Relaxed structures: K4ZnP2

Biaxial strain was applied to K4ZnP2 in the (0001) plane. Positive strain is tensile. The atoms and the rest of the lattice relaxed, so that the only stress is the imposed one.

K4ZnP2 (R-3m), relaxed in PBE (SIESTA):
{"group": "R-3m", "cell": {"a": 5.606, "c": 26.336}, "sites": [["K", "6c", 0, 0, 0.2082], ["K", "6c", 0, 0, 0.3841], ["P", "6c", 0, 0, 0.0847], ["Zn", "3a", 0, 0, 0]]}

K4ZnP2 (R-3m), -0.5% biaxial strain in the (0001) plane, relaxed in PBEsol (our DFT code):
{"group": "R-3m", "cell": {"a": 5.549, "c": 25.961}, "sites": [["K", "6c", 0, 0, 0.2083], ["K", "6c", 0, 0, 0.3847], ["P", "6c", 0, 0, 0.0846], ["Zn", "3a", 0, 0, 0]]}

K4ZnP2 (R-3m), -0.5% biaxial strain in the (0001) plane, relaxed in PBE (SIESTA):
{"group": "R-3m", "cell": {"a": 5.578, "c": 26.389}, "sites": [["K", "6c", 0, 0, 0.2081], ["K", "6c", 0, 0, 0.3838], ["P", "6c", 0, 0, 0.0846], ["Zn", "3a", 0, 0, 0]]}

K4ZnP2 (R-3m), +0.5% biaxial strain in the (0001) plane, relaxed in PBEsol (our DFT code):
{"group": "R-3m", "cell": {"a": 5.605, "c": 25.871}, "sites": [["K", "6c", 0, 0, 0.2086], ["K", "6c", 0, 0, 0.3855], ["P", "6c", 0, 0, 0.0849], ["Zn", "3a", 0, 0, 0]]}

K4ZnP2 (R-3m), +0.5% biaxial strain in the (0001) plane, relaxed in PBE (SIESTA):
{"group": "R-3m", "cell": {"a": 5.634, "c": 26.282}, "sites": [["K", "6c", 0, 0, 0.2084], ["K", "6c", 0, 0, 0.3844], ["P", "6c", 0, 0, 0.0849], ["Zn", "3a", 0, 0, 0]]}

K4ZnP2 (R-3m), +1% biaxial strain in the (0001) plane, relaxed in PBEsol (our DFT code):
{"group": "R-3m", "cell": {"a": 5.633, "c": 25.827}, "sites": [["K", "6c", 0, 0, 0.2088], ["K", "6c", 0, 0, 0.3859], ["P", "6c", 0, 0, 0.085], ["Zn", "3a", 0, 0, 0]]}

K4ZnP2 (R-3m), +1% biaxial strain in the (0001) plane, relaxed in r2SCAN (our DFT code):
{"group": "R-3m", "cell": {"a": 5.69, "c": 26.014}, "sites": [["K", "6c", 0, 0, 0.2087], ["K", "6c", 0, 0, 0.3853], ["P", "6c", 0, 0, 0.0844], ["Zn", "3a", 0, 0, 0]]}

K4ZnP2 (R-3m), +1% biaxial strain in the (0001) plane, relaxed in PBE (SIESTA):
{"group": "R-3m", "cell": {"a": 5.662, "c": 26.228}, "sites": [["K", "6c", 0, 0, 0.2085], ["K", "6c", 0, 0, 0.3848], ["P", "6c", 0, 0, 0.085], ["Zn", "3a", 0, 0, 0]]}

K4ZnP2 (R-3m), +1% biaxial strain in the (0001) plane, other dimensions held, relaxed in PBEsol (our DFT code):
{"group": "R-3m", "cell": {"a": 5.633, "c": 25.915}, "sites": [["K", "6c", 0, 0, 0.2086], ["K", "6c", 0, 0, 0.3857], ["P", "6c", 0, 0, 0.0848], ["Zn", "3a", 0, 0, 0]]}

K4ZnP2 (R-3m), +1% biaxial strain in the (0001) plane, other dimensions held, relaxed in PBE (SIESTA):
{"group": "R-3m", "cell": {"a": 5.662, "c": 26.324}, "sites": [["K", "6c", 0, 0, 0.2085], ["K", "6c", 0, 0, 0.3846], ["P", "6c", 0, 0, 0.0848], ["Zn", "3a", 0, 0, 0]]}
